Relaxed structures: TaCoNiSi3

Films of TaCoNiSi3 with (11-20) faces were cut to different thicknesses. Each has the bulk's composition, and bare surfaces. Indices refer to the conventional cell of the ordered crystal (R3m). The in-plane lattice was held at the bulk's, and all atoms relaxed.

The (11-20) surface of TaCoNiSi3 (R3m), 3.9 Å film, relaxed in r2SCAN:
12
Lattice="6.8304 -0.003 0 -2.1771 6.3189 0 0 0 14.9255" pbc="T T F"
Ta 1.33 3.93 6.442
Si 3.475 2.421 6.489
Co 3.37 0.057 6.555
Si 5.46 0.852 6.605
Ni 5.71 3.138 6.675
Si -0.881 5.389 6.715
Si 0.207 2.229 8.211
Si 4.372 4.011 8.321
Ni 4.621 6.298 8.251
Co 2.281 3.217 8.371
Si 2.387 5.58 8.436
Ta 2.418 0.77 8.484

The (11-20) surface of TaCoNiSi3 (R3m), 3.9 Å film, relaxed in PBEsol:
12
Lattice="6.8237 -0.0009 0 -2.173 6.3071 0 0 0 14.9255" pbc="T T F"
Co 3.366 0.059 6.547
Si 3.47 2.417 6.488
Ta 1.324 3.924 6.451
Si 5.472 0.84 6.586
Ni 5.704 3.135 6.664
Si -0.886 5.388 6.71
Si 0.201 2.234 8.216
Si 4.386 3.994 8.339
Ni 4.617 6.289 8.261
Co 2.28 3.213 8.379
Si 2.383 5.571 8.438
Ta 2.411 0.77 8.474

The (11-20) surface of TaCoNiSi3 (R3m), 5.8 Å film, relaxed in r2SCAN:
18
Lattice="6.8304 -0.003 0 -2.1771 6.3189 0 0 0 16.8509" pbc="T T F"
Ta 1.292 3.904 6.415
Si 3.477 2.422 6.478
Si 5.556 0.846 6.585
Si -0.899 5.419 6.65
Co 1.312 6.297 6.573
Ni 5.685 3.15 6.684
Ta 2.33 0.836 8.425
Si 0.041 2.362 8.425
Co 2.219 3.25 8.425
Si 4.406 3.944 8.425
Si 2.393 5.551 8.425
Ni 4.625 6.298 8.425
Ni 5.685 3.15 10.166
Si -0.899 5.419 10.201
Si 5.556 0.846 10.266
Co 1.312 6.297 10.278
Si 3.477 2.422 10.373
Ta 1.292 3.904 10.436

The (11-20) surface of TaCoNiSi3 (R3m), 5.8 Å film, relaxed in PBEsol:
18
Lattice="6.8237 -0.0009 0 -2.173 6.3071 0 0 0 16.8509" pbc="T T F"
Ta 1.288 3.9 6.417
Si 3.472 2.415 6.475
Si 5.559 0.84 6.581
Co 1.31 6.289 6.572
Ni 5.679 3.147 6.679
Si -0.892 5.41 6.663
Ta 2.325 0.837 8.425
Si 0.043 2.366 8.425
Co 2.215 3.247 8.425
Si 4.406 3.932 8.425
Si 2.387 5.544 8.425
Ni 4.621 6.287 8.425
Ni 5.679 3.147 10.172
Si -0.892 5.41 10.188
Si 5.559 0.84 10.27
Co 1.31 6.289 10.279
Si 3.472 2.415 10.376
Ta 1.288 3.9 10.433

The (11-20) surface of TaCoNiSi3 (R3m), 7.7 Å film, relaxed in r2SCAN:
24
Lattice="6.8304 -0.003 0 -2.1771 6.3189 0 0 0 18.7764" pbc="T T F"
Ta 1.313 3.894 6.442
Si 3.498 2.423 6.465
Co 1.284 6.295 6.538
Si 5.563 0.824 6.585
Si -0.939 5.402 6.635
Ni 5.711 3.129 6.659
Ta 2.313 0.833 8.373
Si 0.041 2.369 8.422
Co 2.316 3.233 8.433
Si 4.492 3.943 8.42
Si 2.375 5.564 8.399
Ni 4.608 6.301 8.471
Co 3.405 0.073 10.344
Ni 5.696 3.142 10.306
Si 5.58 0.784 10.356
Si 3.464 2.404 10.377
Ta 1.224 3.993 10.404
Si -1.048 5.529 10.354
Si 0.149 2.243 12.141
Ni 4.622 6.288 12.117
Co 2.373 3.136 12.238
Si 4.474 3.984 12.192
Ta 2.401 0.735 12.335
Si 2.409 5.583 12.311

The (11-20) surface of TaCoNiSi3 (R3m), 7.7 Å film, relaxed in PBEsol:
24
Lattice="6.8237 -0.0009 0 -2.173 6.3071 0 0 0 18.7764" pbc="T T F"
Ta 1.306 3.891 6.447
Si 3.495 2.417 6.467
Co 1.282 6.286 6.538
Si 5.563 0.817 6.579
Si -0.932 5.394 6.644
Ni 5.706 3.124 6.66
Ta 2.308 0.833 8.374
Si 0.048 2.372 8.428
Co 2.313 3.229 8.434
Si 4.492 3.933 8.428
Si 2.367 5.556 8.402
Ni 4.605 6.291 8.468
Co 3.4 0.075 10.342
Si 5.579 0.779 10.348
Ni 5.692 3.137 10.308
Si -1.038 5.526 10.349
Si 3.454 2.402 10.374
Ta 1.222 3.986 10.403
Si 0.155 2.24 12.133
Ni 4.619 6.278 12.116
Co 2.368 3.132 12.238
Si 4.477 3.971 12.198
Ta 2.392 0.737 12.33
Si 2.409 5.571 12.309

The (11-20) surface of TaCoNiSi3 (R3m), 9.6 Å film, relaxed in r2SCAN:
30
Lattice="6.8304 -0.003 0 -2.1771 6.3189 0 0 0 20.7019" pbc="T T F"
Ta 1.298 3.889 6.431
Si 3.488 2.417 6.467
Co 1.309 6.289 6.537
Si 5.59 0.826 6.585
Si -0.931 5.41 6.624
Ni 5.698 3.133 6.667
Ta 2.344 0.812 8.375
Si 0.019 2.352 8.426
Co 2.277 3.216 8.416
Si 4.471 3.929 8.427
Si 2.405 5.552 8.39
Ni 4.633 6.292 8.455
Co 3.513 0.062 10.351
Si 5.668 0.782 10.351
Si 3.434 2.416 10.351
Ni 5.668 3.155 10.351
Ta 1.193 4.011 10.351
Si -1.068 5.549 10.351
Ni 4.633 6.292 12.247
Ta 2.344 0.812 12.326
Si 0.019 2.352 12.276
Co 2.277 3.216 12.286
Si 4.471 3.929 12.275
Si 2.405 5.552 12.311
Ni 5.698 3.133 14.035
Si 5.59 0.826 14.117
Si -0.931 5.41 14.078
Si 3.488 2.417 14.234
Co 1.309 6.289 14.165
Ta 1.298 3.889 14.271

The (11-20) surface of TaCoNiSi3 (R3m), 9.6 Å film, relaxed in PBEsol:
30
Lattice="6.8237 -0.0009 0 -2.173 6.3071 0 0 0 20.7019" pbc="T T F"
Ta 1.291 3.886 6.437
Si 3.484 2.412 6.47
Co 1.308 6.28 6.539
Si 5.591 0.819 6.582
Si -0.923 5.402 6.633
Ni 5.692 3.129 6.667
Ta 2.338 0.812 8.378
Si 0.025 2.353 8.43
Co 2.275 3.211 8.418
Si 4.472 3.92 8.434
Si 2.398 5.544 8.396
Ni 4.631 6.281 8.458
Co 3.505 0.063 10.351
Si 5.664 0.781 10.351
Si 3.423 2.412 10.351
Ni 5.663 3.151 10.351
Ta 1.19 4.002 10.351
Si -1.052 5.544 10.351
Ni 4.631 6.281 12.244
Ta 2.338 0.812 12.324
Si 0.025 2.353 12.272
Co 2.275 3.211 12.284
Si 4.472 3.92 12.268
Si 2.398 5.544 12.306
Ni 5.692 3.129 14.034
Si 5.591 0.819 14.12
Si -0.923 5.402 14.069
Si 3.484 2.412 14.232
Co 1.308 6.28 14.163
Ta 1.291 3.886 14.265
